Computed properties of SrCaAgSb (F-43m)

The starting structure is a calculated one from the Alexandria database (agm001352456).

Method
VASP relaxed the cell in r2SCAN, with PBE PAW potentials (Ca_sv, Sr_sv, Ag, Sb), a 450 eV cutoff, Gaussian smearing of 0.02 eV. That geometry also served for HLE17 (VASP). A copy was also relaxed with PBEsol (VASP) and the machine-learned potential MACE-MPA-0.

Computing times, on virtual CPUs of a shared AMD EPYC server
Method | k-points | One run
r2SCAN (VASP) | 7×7×7 | not given
r2SCAN (GPAW) | 7×7×7 | 2.8 min on 2 CPUs
PBEsol (VASP) | 7×7×7 | not given
MS2 (GPAW) | 7×7×7 | 2.1 min on 2 CPUs
HLE17 (VASP) | 7×7×7 | not given
B3PW91 (VASP) | 4×4×4 | not given
HSE06 (VASP) | 4×4×4 | not given
MACE-MPA-0 | n/a | under 1 s on 1 CPU
One run is the wall time to compute the 4-atom cell from scratch, at fixed geometry with those k-points, plus any analysis of its bands, orbitals and charges, which differs between methods.

Spin-orbit coupling is left out of the properties listed below, though the crystal holds Sb. HLE17 is the meta-GGA TPSS with its exchange raised by a quarter and its correlation halved, for band gaps.

Structure
{"space_group": "F-43m (No. 216)", "abc_angstrom": [7.747, 7.747, 7.747], "angles": [90, 90, 90], "sites": [["Ca", "4b", 0, 0, 0.5], ["Sr", "4a", 0, 0, 0], ["Ag", "4c", 0.25, 0.25, 0.25], ["Sb", "4d", 0.25, 0.25, 0.75]]}

Stability
At 0 K, r2SCAN finds no imaginary vibration at the zone centre.

Properties
Property | r2SCAN | PBEsol | MACE-MPA-0 | HLE17
Band gap (eV) | 0.16 | 0.04 | n/a | 0.26
Formation energy (eV/atom) | −0.772 | −0.680 | −0.680 | n/a
Volume per atom (Å³) | 29.06 | 27.86 | 29.58 | n/a
Bulk modulus (GPa) | n/a | 41 | 33 | n/a
Shear modulus (GPa) | n/a | 25 | 16 | n/a
Debye temperature from elasticity (K) | n/a | 238 | 190 | n/a
Highest TO phonon at Γ (cm⁻¹) | 148 | 151 | 136 | n/a